Relaxed structures: TaWO4

One point defect at a time was put into TaWO4: O vacancy (next to 1 Ta and 2 W); W vacancy; W-on-Ta antisite. The perfect cell has 24 atoms. Its lattice was held, and the atoms relaxed.

A neutral O vacancy (next to 1 Ta and 2 W) in TaWO4 (Cmmm), 24-atom cell, relaxed in r2SCAN (VASP):
{"group": "Imm2", "cell": {"a": 7.024, "b": 11.06, "c": 7.069}, "sites": [["O", "2a", 0, 0, 0.2104], ["O", "2b", 0, 0.5, 0.2271], ["O", "2b", 0, 0.5, 0.7804], ["O", "4d", 0, 0.2494, 0.7961], ["O", "4d", 0, 0.2543, 0.2134], ["O", "8e", 0.2135, 0.3743, 0.5022], ["O", "8e", 0.2175, 0.1216, 0.5035], ["Ta", "2a", 0, 0, 0.4973], ["Ta", "2b", 0, 0.5, 0.5058], ["Ta", "4d", 0, 0.2454, 0.4912], ["W", "4d", 0, 0.1087, 0.9797], ["W", "4d", 0, 0.3879, 0.0052]]}

A neutral O vacancy (next to 1 Ta and 2 W) in TaWO4 (Cmmm), 24-atom cell, relaxed in PBEsol (VASP):
{"group": "Imm2", "cell": {"a": 7.008, "b": 11.028, "c": 7.052}, "sites": [["O", "2a", 0, 0, 0.7883], ["O", "2b", 0, 0.5, 0.2184], ["O", "2b", 0, 0.5, 0.7758], ["O", "4d", 0, 0.2506, 0.2035], ["O", "4d", 0, 0.253, 0.7879], ["O", "8e", 0.2133, 0.3738, 0.4997], ["O", "8e", 0.2189, 0.1216, 0.4973], ["Ta", "2a", 0, 0, 0.4987], ["Ta", "2b", 0, 0.5, 0.4952], ["Ta", "4d", 0, 0.2448, 0.5063], ["W", "4d", 0, 0.1099, 0.0175], ["W", "4d", 0, 0.3855, 0.9955]]}

A neutral W vacancy in TaWO4 (Cmmm), 24-atom cell, relaxed in r2SCAN (VASP):
{"group": "Immm", "cell": {"a": 7.024, "b": 7.069, "c": 11.06}, "sites": [["O", "4e", 0.1827, 0.5, 0.5], ["O", "4f", 0.2251, 0.5, 0], ["O", "8l", 0, 0.2115, 0.373], ["O", "8l", 0, 0.215, 0.1386], ["O", "8m", 0.2187, 0.5, 0.246], ["Ta", "4j", 0, 0.5, 0.1176], ["Ta", "4j", 0, 0.5, 0.3724], ["W", "2c", 0, 0, 0.5], ["W", "4i", 0, 0, 0.2405]]}

A neutral W vacancy in TaWO4 (Cmmm), 24-atom cell, relaxed in PBEsol (VASP):
{"group": "Immm", "cell": {"a": 7.008, "b": 7.052, "c": 11.028}, "sites": [["O", "4e", 0.184, 0.5, 0.5], ["O", "4f", 0.2241, 0.5, 0], ["O", "8l", 0, 0.2108, 0.3735], ["O", "8l", 0, 0.2152, 0.1389], ["O", "8m", 0.219, 0.5, 0.2454], ["Ta", "4j", 0, 0.5, 0.1185], ["Ta", "4j", 0, 0.5, 0.3722], ["W", "2c", 0, 0, 0.5], ["W", "4i", 0, 0, 0.2411]]}

A neutral W-on-Ta antisite in TaWO4 (Cmmm), 24-atom cell, relaxed in r2SCAN (VASP):
{"group": "Immm", "cell": {"a": 7.024, "b": 7.069, "c": 11.06}, "sites": [["O", "4g", 0, 0.2043, 0], ["O", "4h", 0, 0.2064, 0.5], ["O", "8l", 0, 0.2234, 0.2493], ["O", "8m", 0.2073, 0.5, 0.373], ["O", "8m", 0.2204, 0.5, 0.1222], ["Ta", "2b", 0, 0.5, 0.5], ["Ta", "4j", 0, 0.5, 0.2369], ["W", "2d", 0, 0.5, 0], ["W", "4i", 0, 0, 0.1375], ["W", "4i", 0, 0, 0.3618]]}

A neutral W-on-Ta antisite in TaWO4 (Cmmm), 24-atom cell, relaxed in PBEsol (VASP):
{"group": "Immm", "cell": {"a": 7.008, "b": 7.052, "c": 11.028}, "sites": [["O", "4g", 0, 0.2069, 0], ["O", "4h", 0, 0.2065, 0.5], ["O", "8l", 0, 0.2213, 0.2497], ["O", "8m", 0.2121, 0.5, 0.3735], ["O", "8m", 0.2191, 0.5, 0.1222], ["Ta", "2b", 0, 0.5, 0.5], ["Ta", "4j", 0, 0.5, 0.2416], ["W", "2d", 0, 0.5, 0], ["W", "4i", 0, 0, 0.1356], ["W", "4i", 0, 0, 0.364]]}
